Relaxed structures: La4Sc

The outermost plane of La on both faces of a (110) film of La4Sc was replaced by Y, Gd or Lu. The film has 15 atoms in its cell. They relaxed, at the in-plane lattice that an earlier step gave it.

A (110) film of La4Sc, about 8 Å thick ({100} on the underlying cubic axes), relaxed in PBEsol (our DFT code):
15
Lattice="12.4243 0.0002 0 -1.0486 4.9953 0 0 0 18.1043" pbc="T T F"
La 2.248 0.472 6.656
La 7.184 1.508 6.695
La 4.192 3.488 6.695
La 9.128 4.524 6.656
Sc -0.524 2.498 6.995
Sc 0 0 9.052
La 4.702 0.987 9.052
La 9.602 2.015 9.052
La 1.774 2.98 9.052
La 6.674 4.009 9.052
Sc -0.524 2.498 11.109
La 2.248 0.472 11.449
La 7.184 1.508 11.409
La 4.192 3.488 11.409
La 9.128 4.524 11.449

A (110) film of La4Sc, about 8 Å thick ({100} on the underlying cubic axes), relaxed in rev-vdW-DF2 (CP2K):
15
Lattice="12.4243 0.0002 0 -1.0486 4.9953 0 0 0 18.1043" pbc="T T F"
La 2.151 0.452 6.42
La 7.232 1.518 6.353
La 4.143 3.477 6.353
La 9.225 4.544 6.42
Sc -0.524 2.498 6.875
Sc 0 0 9.052
La 4.717 0.99 9.052
La 9.637 2.023 9.052
La 1.739 2.973 9.052
La 6.659 4.006 9.052
Sc -0.524 2.498 11.229
La 2.151 0.452 11.685
La 9.225 4.544 11.685
La 7.232 1.518 11.752
La 4.143 3.477 11.752

A (110) film of La4Sc, about 8 Å thick ({100} on the underlying cubic axes), relaxed in vdW-DF-cx (SIESTA):
15
Lattice="12.4243 0.0002 0 -1.0486 4.9953 0 0 0 18.1043" pbc="T T F"
La 2.218 0.466 6.57
La 7.208 1.513 6.554
La 4.168 3.483 6.554
La 9.158 4.53 6.57
Sc -0.524 2.498 6.907
Sc 0 0 9.052
La 4.714 0.99 9.052
La 9.657 2.027 9.052
La 1.719 2.968 9.052
La 6.662 4.006 9.052
Sc -0.524 2.498 11.197
La 2.218 0.466 11.535
La 9.158 4.53 11.535
La 7.208 1.513 11.551
La 4.168 3.483 11.551

A (110) film of La4Sc, about 8 Å thick ({100} on the underlying cubic axes), with Y for the outermost La, relaxed in PBEsol (our DFT code):
15
Lattice="12.4243 0.0002 0 -1.0486 4.9953 0 0 0 17.7928" pbc="T T F"
Y 2.199 0.462 6.576
Y 7.198 1.511 6.581
Y 4.177 3.485 6.581
Y 9.177 4.534 6.576
Sc -0.524 2.498 6.75
Sc 0 0 8.896
La 4.682 0.983 8.896
La 9.595 2.014 8.896
La 1.78 2.981 8.896
La 6.693 4.013 8.896
Sc -0.524 2.498 11.042
Y 2.199 0.462 11.217
Y 7.198 1.511 11.212
Y 4.177 3.485 11.212
Y 9.177 4.534 11.217

A (110) film of La4Sc, about 8 Å thick ({100} on the underlying cubic axes), with Gd for the outermost La, spin-polarized, relaxed in PBEsol (our DFT code):
15
Lattice="12.4243 0.0002 0 -1.0486 4.9953 0 0 0 17.7928" pbc="T T F"
Gd 2.197 0.461 6.54
Gd 7.197 1.511 6.501
Gd 4.178 3.485 6.501
Gd 9.179 4.534 6.54
Sc -0.524 2.498 6.822
Sc 0 0 8.896
La 4.693 0.985 8.896
La 9.565 2.008 8.896
La 1.811 2.988 8.896
La 6.682 4.01 8.896
Sc -0.524 2.498 10.971
Gd 2.197 0.461 11.253
Gd 7.197 1.511 11.292
Gd 4.178 3.485 11.292
Gd 9.179 4.534 11.253

A (110) film of La4Sc, about 8 Å thick ({100} on the underlying cubic axes), with Lu for the outermost La, relaxed in PBEsol (our DFT code):
15
Lattice="12.4243 0.0002 0 -1.0486 4.9953 0 0 0 17.7928" pbc="T T F"
Lu 2.207 0.463 6.654
Lu 7.195 1.51 6.659
Lu 4.181 3.485 6.659
Lu 9.169 4.532 6.654
Sc -0.524 2.498 6.767
Sc 0 0 8.896
La 4.696 0.986 8.896
La 9.576 2.01 8.896
La 1.8 2.986 8.896
La 6.68 4.01 8.896
Sc -0.524 2.498 11.025
Lu 2.207 0.463 11.139
Lu 7.195 1.51 11.134
Lu 4.181 3.485 11.134
Lu 9.169 4.532 11.139

A (110) film of La4Sc, about 8 Å thick ({100} on the underlying cubic axes), with Lu for the outermost La, relaxed in vdW-DF-cx (SIESTA):
15
Lattice="12.4243 0.0002 0 -1.0486 4.9953 0 0 0 17.7928" pbc="T T F"
Lu 2.192 0.46 6.618
Lu 7.207 1.513 6.611
Lu 4.169 3.483 6.611
Lu 9.184 4.536 6.618
Sc -0.524 2.498 6.708
Sc 0 0 8.896
La 4.709 0.988 8.896
La 9.616 2.018 8.896
La 1.76 2.977 8.896
La 6.667 4.007 8.896
Sc -0.524 2.498 11.085
Lu 2.192 0.46 11.175
Lu 7.207 1.513 11.182
Lu 4.169 3.483 11.182
Lu 9.184 4.536 11.175
